Computed properties of Co2PBi (P-6m2)

This crystal was built from Co2PSb (P-6m2; itself made from Co2AsSb by substitution) by replacing Sb by Bi.

VASP relaxed the cell in PBEsol, with PBE PAW potentials (P, Co, Bi_d), a 500 eV cutoff, Gaussian smearing of 0.1 eV. That geometry also served for r2SCAN (VASP). A copy was also relaxed with the machine-learned potential PET-OMat-S.

Computing times, on virtual CPUs of a shared server
Method | k-points | One run
PBEsol (VASP) | 13×13×8 | 2.4 min on 1 CPU
r2SCAN (VASP) | 13×13×8 | 21 min on 1 CPU
PET-OMat-S | n/a | under 1 s on 1 CPU
One run is the wall time to compute the 4-atom cell from scratch, at fixed geometry with those k-points, plus any analysis of its bands, orbitals and charges, which differs between methods.

The cell's proportions changed by 39% as it relaxed. A machine-learned potential finds that this structure, once disturbed, distorts and gains at least 25 meV per atom. The density of states is a broadened average over interpolated bands, and can be 20% or more from the value at the Fermi level itself. The properties listed below are for a state with no moment on Co. The formation energy's elemental references include orthorhombic P. The Fermi velocity is from interpolated bands, which at times puts it 10 to 20% too low.

The crystal is hexagonal (P-6m2). Its primitive cell in JSON:
{"lattice_angstrom": [[3.2562, 0.0, 0.0], [-1.6281, 2.82, 0.0], [0.0, 0.0, 6.491]], "species": ["P", "Co", "Co", "Bi"], "fractional": [[0.0, 0.0, 0.0], [0.3333, 0.6667, 0.1842], [0.3333, 0.6667, 0.8158], [0.6667, 0.3333, 0.5]]}

At 0 K, PET-OMat-S finds it unstable, with imaginary vibration in a supercell of 16 atoms (down to 73i cm⁻¹).

Property | PBEsol | PET-OMat-S | r2SCAN
Formation energy (eV/atom) | −0.158 | −0.075 | n/a
Volume per atom (Å³) | 14.90 | 15.59 | n/a
Bulk modulus (GPa) | n/a | 106 | n/a
Density of states at E_F (states/eV per atom) | 0.46 | n/a | 0.39
Mean Fermi velocity (10⁵ m/s) | 4.5 | n/a | 5.3

It has no band gap in PBEsol, and the states at the Fermi level are mainly Co d.